Relaxed structures: InAl5As6

The amount of Ge in InAl5As6 was varied, by putting it in place of one Al atom (site 2 of 3) in cells of 24 and 12 atoms. In each cell the atoms and the lattice relaxed.

InAl5As6 (P-4m2), relaxed in MS1 (VASP):
{"group": "P-4m2", "cell": {"a": 4.081, "c": 17.324}, "sites": [["Al", "1a", 0, 0, 0], ["Al", "2e", 0, 0, 0.3257], ["Al", "2f", 0.5, 0.5, 0.1628], ["As", "2g", 0, 0.5, 0.2442], ["As", "2g", 0, 0.5, 0.5942], ["As", "2g", 0, 0.5, 0.9186], ["In", "1c", 0.5, 0.5, 0.5]]}

InAl5As6 (P-4m2), relaxed in HSE06 (VASP):
{"group": "P-4m2", "cell": {"a": 4.062, "c": 17.242}, "sites": [["Al", "1a", 0, 0, 0], ["Al", "2e", 0, 0, 0.3255], ["Al", "2f", 0.5, 0.5, 0.1627], ["As", "2g", 0, 0.5, 0.244], ["As", "2g", 0, 0.5, 0.5944], ["As", "2g", 0, 0.5, 0.9187], ["In", "1c", 0.5, 0.5, 0.5]]}

Ge substituting for Al (site 2 of 3) in InAl5As6 (P-4m2), 10% Ge, relaxed in r2SCAN (VASP):
24
Lattice="4.0818 -4.087 0 -4.0818 -4.087 0 -4.0818 0 -17.2374" pbc="T T T"
Al -4.082 -4.087 -17.215
Al 0 -4.087 -17.215
As -4.069 -6.13 -15.823
As -4.094 -2.043 -15.823
Al -2.041 -6.13 -14.409
Al -2.041 -2.043 -14.436
As -6.123 -4.094 -13.029
As -2.041 -4.08 -13.029
Al -4.082 -4.087 -11.63
Al 0 -4.087 -11.63
As -4.074 -6.13 -10.26
As -4.089 -2.043 -10.26
In -2.041 -6.13 -8.619
In -2.041 -2.043 -8.643
As -2.041 -4.078 -6.998
As 2.041 -4.096 -6.998
Al -4.082 -4.087 -5.628
Al 0 -4.087 -5.628
As -0.049 -6.13 -4.237
As 0.049 -2.043 -4.237
Al -2.041 -6.13 -2.807
Ge -2.041 -2.043 -2.791
As -2.041 -4.152 -1.37
As 2.041 -4.022 -1.37

Ge substituting for Al (site 2 of 3) in InAl5As6 (P-4m2), 10% Ge, relaxed in PBEsol (VASP):
24
Lattice="4.0858 -4.0892 0 -4.0858 -4.0892 0 -4.0858 0 -17.2085" pbc="T T T"
Al -4.086 -4.089 -17.188
Al 0 -4.089 -17.188
As -4.075 -6.134 -15.798
As -4.096 -2.045 -15.798
Al -2.043 -6.134 -14.383
Al -2.043 -2.045 -14.411
As -6.129 -4.097 -13.003
As -2.043 -4.082 -13.003
Al -4.086 -4.089 -11.605
Al 0 -4.089 -11.605
As -4.078 -6.134 -10.233
As -4.093 -2.045 -10.233
In -2.043 -6.134 -8.604
In -2.043 -2.045 -8.627
As -2.043 -4.082 -6.993
As 2.043 -4.097 -6.993
Al -4.086 -4.089 -5.622
Al 0 -4.089 -5.622
As -0.042 -6.134 -4.227
As 0.042 -2.045 -4.227
Al -2.043 -6.134 -2.804
Ge -2.043 -2.045 -2.794
As -2.043 -4.142 -1.375
As 2.043 -4.037 -1.375

Ge substituting for Al (site 2 of 3) in InAl5As6 (P-4m2), 10% Ge, relaxed in HSE06 (VASP):
24
Lattice="4.0763 -4.0756 0 -4.0763 -4.0756 0 -4.0763 0 -17.2285" pbc="T T T"
Al -4.076 -4.076 -17.211
Al 0 -4.076 -17.211
As -4.069 -6.113 -15.819
As -4.084 -2.038 -15.819
Al -2.038 -6.113 -14.408
Al -2.038 -2.038 -14.429
As -6.114 -4.082 -13.023
As -2.038 -4.069 -13.023
Al -4.076 -4.076 -11.624
Al 0 -4.076 -11.624
As -4.068 -6.113 -10.246
As -4.085 -2.038 -10.246
In -2.038 -6.113 -8.612
In -2.038 -2.038 -8.637
As -2.038 -4.067 -6.994
As 2.038 -4.084 -6.994
Al -4.076 -4.076 -5.622
Al 0 -4.076 -5.622
As -0.051 -6.113 -4.227
As 0.051 -2.038 -4.227
Al -2.038 -6.113 -2.8
Ge -2.038 -2.038 -2.801
As -2.038 -4.125 -1.375
As 2.038 -4.026 -1.375

Ge substituting for Al (site 2 of 3) in InAl5As6 (P-4m2), 20% Ge, relaxed in r2SCAN (VASP):
12
Lattice="0 -4.0996 0 4.0973 0 0 0 0 17.1577" pbc="T T T"
Al 0 0 0.025
As 0 -2.05 1.4
Al 2.049 -2.05 2.802
As 2.049 0 4.186
Al 0 0 5.578
As 0 -2.05 6.942
In 2.049 -2.05 8.564
As 2.049 0 10.205
Al 0 0 11.555
As 0 -2.05 12.944
Ge 2.049 -2.05 14.372
As 2.049 0 15.793

Ge substituting for Al (site 2 of 3) in InAl5As6 (P-4m2), 20% Ge, relaxed in PBEsol (VASP):
12
Lattice="0 -4.0967 0 4.0976 0 0 0 0 17.1314" pbc="T T T"
Al 0 0 0.02
As 0 -2.048 1.396
Al 2.049 -2.048 2.799
As 2.049 0 4.181
Al 0 0 5.572
As 0 -2.048 6.941
In 2.049 -2.048 8.55
As 2.049 0 10.186
Al 0 0 11.537
As 0 -2.048 12.93
Ge 2.049 -2.048 14.349
As 2.049 0 15.761

Ge substituting for Al (site 2 of 3) in InAl5As6 (P-4m2), 20% Ge, relaxed in MS1 (VASP):
12
Lattice="0 -4.1135 0 4.1203 0 0 0 0 17.2151" pbc="T T T"
Al 0 0 0.012
As 0 -2.057 1.402
Al 2.06 -2.057 2.811
As 2.06 0 4.207
Al 0 0 5.606
As 0 -2.057 6.982
In 2.06 -2.057 8.602
As 2.06 0 10.24
Al 0 0 11.595
As 0 -2.057 12.991
Ge 2.06 -2.057 14.407
As 2.06 0 15.83

Ge substituting for Al (site 2 of 3) in InAl5As6 (P-4m2), 20% Ge, relaxed in HSE06 (VASP):
12
Lattice="0 -4.1032 0 4.0905 0 0 0 0 17.153" pbc="T T T"
Al 0 0 0.024
As 0 -2.052 1.397
Al 2.045 -2.052 2.801
As 2.045 0 4.184
Al 0 0 5.579
As 0 -2.052 6.945
In 2.045 -2.052 8.562
As 2.045 0 10.195
Al 0 0 11.553
As 0 -2.052 12.945
Ge 2.045 -2.052 14.373
As 2.045 0 15.782
